Relaxed structures: CdS

Biaxial strain was applied to CdS in the (10-10) plane. Positive strain is tensile. The atoms and the rest of the lattice relaxed, so that the only stress is the imposed one.

CdS (P63mc), -2% biaxial strain in the (10-10) plane, relaxed in PBEsol (VASP):
{"group": "Cmc2_1", "cell": {"a": 4.047, "b": 7.318, "c": 6.586}, "sites": [["Cd", "4a", 0, 0.3331, 0.0024], ["S", "4a", 0, 0.34, 0.6206]]}

CdS (P63mc), -1% biaxial strain in the (10-10) plane, relaxed in PBEsol (VASP):
{"group": "Cmc2_1", "cell": {"a": 4.088, "b": 7.235, "c": 6.654}, "sites": [["Cd", "4a", 0, 0.3334, 0.001], ["S", "4a", 0, 0.3365, 0.622]]}

CdS (P63mc), +1% biaxial strain in the (10-10) plane, relaxed in PBEsol (VASP):
{"group": "Cmc2_1", "cell": {"a": 4.171, "b": 7.072, "c": 6.788}, "sites": [["Cd", "4a", 0, 0.3334, 0.5014], ["S", "4a", 0, 0.33, 0.8756]]}

CdS (P63mc), +2% biaxial strain in the (10-10) plane, relaxed in PBEsol (VASP):
{"group": "Cmc2_1", "cell": {"a": 4.212, "b": 6.992, "c": 6.855}, "sites": [["Cd", "4a", 0, 0.3334, 0.5025], ["S", "4a", 0, 0.3267, 0.8745]]}

CdS (P63mc), +2% biaxial strain in the (10-10) plane, relaxed in AM05 (ABINIT):
{"group": "Cmc2_1", "cell": {"a": 4.221, "b": 7.018, "c": 6.869}, "sites": [["Cd", "4a", 0, 0.3338, 0.5023], ["S", "4a", 0, 0.3268, 0.8747]]}

CdS (P63mc), +2% biaxial strain in the (10-10) plane, other dimensions held, relaxed in PBEsol (VASP):
{"group": "Cmc2_1", "cell": {"a": 4.212, "b": 7.153, "c": 6.855}, "sites": [["Cd", "4a", 0, 0.3334, 0.5012], ["S", "4a", 0, 0.3304, 0.8758]]}
